MnCuSe2 (P-4m2)

This crystal was derived from MnCoSe2 (P-4m2) by replacing Co by Cu.

The geometry is from rVV10 (our DFT code, 420 eV cutoff) under symmetry constraints. Single-point runs followed with the hybrid HSE06 (our DFT code). Values from r2SCAN+rVV10 (our DFT code) follow a separate relaxation.

Computing times, on virtual CPUs of a shared AMD EPYC server
Method | k-points | One run
rVV10 (our DFT code) | 10×10×7 | 72 s on 1 CPU
r2SCAN+rVV10 (our DFT code) | 10×10×7 | 61 s on 1 CPU
SCAN+rVV10 (VASP) | 10×10×7 | not given
HSEsol (our DFT code) | 6×6×4 | 86 s on 2 CPUs
HSE06 (our DFT code) | 10×10×7 | 72 s on 12 CPUs
HSE06 (VASP) | 10×10×6 | not given
PBEsol+DMFT (w2dynamics) | 10×10×8 | not given
One run is the wall time to compute the 4-atom cell from scratch, at fixed geometry with those k-points, plus any analysis of its bands, orbitals and charges, which differs between methods. HSE06 (VASP) takes its exact exchange from every second k-point along each axis. DMFT's k-points and times are for primitive cells, which can have fewer atoms, and one run covers its bands and all the iterations of its loop.

The formation energy's elemental references include antiferromagnetic fcc Mn. HSE06 tends to make a metal's bands too wide and its moments too large, so a GGA is often nearer to measurement. The density of states is a broadened average over interpolated bands, and can be 20% or more from the value at the Fermi level itself. Bulk MnCuSe2 was computed with parallel spins. At its relaxed geometry under rVV10, the lower of two antiparallel starts ends about 40 meV per magnetic atom higher, and no other order was tried. The geometry comes from the rVV10 functional, which tends to make lattice constants too large, by up to about 3%.

Formation energy (eV/atom): rVV10 gives −0.240, r2SCAN+rVV10 gives −0.507
Spin moment per atom (μB): rVV10 gives 1.00, HSE06 gives 1.00, r2SCAN+rVV10 gives 1.00
Volume per atom (Å³): rVV10 gives 21.49, r2SCAN+rVV10 gives 21.10
Bulk modulus (GPa): rVV10 gives 30, r2SCAN+rVV10 gives 30
Density of states at E_F (states/eV per atom): rVV10 gives 0.42, HSE06 gives 0.30, r2SCAN+rVV10 gives 0.40
Shear modulus (GPa): rVV10 gives 14, r2SCAN+rVV10 gives 15

It has no band gap in rVV10, and the states at the Fermi level are mainly Se p and Mn d. It has none in HSE06 either. Dynamical mean-field theory (PBEsol+DMFT in w2dynamics; U = 9.4 eV and J = 0.98 eV on Cu d; U = 6 eV and J = 0.76 eV on Mn d; a static U of 3 eV on Se p) describes the paramagnet at 600 K. Such results depend on U and J, and some true Mott insulators stay metals. The paramagnet is a bad metal, in which d electrons of Mn scatter too strongly to form quasiparticles, so it has no mass enhancement. It has unscreened d moments of up to 4.2 μB.

At 0 K, rVV10 finds no imaginary vibration at the zone centre.

The crystal is tetragonal (P-4m2). Its primitive cell in extended XYZ format, in Å:
4
Lattice="3.9628 0 0 0 3.9628 0 0 0 5.4742" pbc="T T T"
Mn 1.981 1.981 0
Cu 0 0 0
Se 0 1.981 1.504
Se 1.981 0 3.971